TaNbCo2SiGe (I-4)

TaNbCo2SiGe was modelled from NbCoSi (F-43m) by replacing 50% of the Nb by Ta in an ordered pattern, then replacing 50% of the Si by Ge in an ordered pattern.

How was it computed?
We optimised the atoms and lattice with plane-wave HSE06 in our DFT code, keeping the symmetry. We then ran HLE17 (VASP) on the result. For comparison we relaxed it with r2SCAN (our DFT code) and the machine-learned potential PET-OMat-S.

Computing times, on virtual CPUs of a shared AMD EPYC server
Method | k-points | One run
HSE06 (our DFT code) | 4×4×4 | 1.8 min on 2 CPUs
r2SCAN (our DFT code) | 5×5×5 | 1.7 min on 1 CPU
HLE17 (VASP) | 5×5×5 | not given
mBJ (VASP) | 5×5×5 | not given
DD-r2SCANH (VASP) | 3×3×3 | not given
PET-OMat-S | n/a | under 1 s on 1 CPU
One run is the wall time to compute the 12-atom cell from scratch, at fixed geometry with those k-points, plus any analysis of its bands, orbitals and charges, which differs between methods. One run of DD-r2SCANH (VASP) leaves out the run for its permittivity. Semilocal runs correct the energies, forces and stresses of HSE06 (our DFT code) for a coarse k-mesh, and a single run's time leaves them out.

The properties listed below are for a state with no moment on Co. HLE17 is the meta-GGA TPSS with its exchange raised by a quarter and its correlation halved, for band gaps.

Where are the atoms?
data_TaNbCo2SiGe
_symmetry_space_group_name_H-M 'I-4'
_symmetry_Int_Tables_number 82
_cell_length_a 5.606
_cell_length_b 5.606
_cell_length_c 11.211
_cell_angle_alpha 90
_cell_angle_beta 90
_cell_angle_gamma 90
loop_
_atom_site_label
_atom_site_fract_x
_atom_site_fract_y
_atom_site_fract_z
Si1 0 0 0
Ge1 0 0 0.5
Si2 0 0.5 0.25
Ge2 0.5 0 0.25
Co1 0.2429 0.2504 0.1247
Ta1 0 0 0.2492
Nb1 0 0.5 0.001

What is known of its stability?
At 0 K, HSE06 finds no imaginary vibration at the zone centre.

What does the calculation predict?
Property | Method and value
Band gap (eV) | HSE06 gives 1.75, r2SCAN gives 1.35, HLE17 gives 0.96
Formation energy (eV/atom) | HSE06 gives −0.487, r2SCAN gives −0.567, PET-OMat-S gives −0.542
Volume per atom (Å³) | HSE06 gives 14.68, r2SCAN gives 14.88, PET-OMat-S gives 15.23
Bulk modulus (GPa) | PET-OMat-S gives 193
Shear modulus (GPa) | PET-OMat-S gives 95
Debye temperature from elasticity (K) | PET-OMat-S gives 436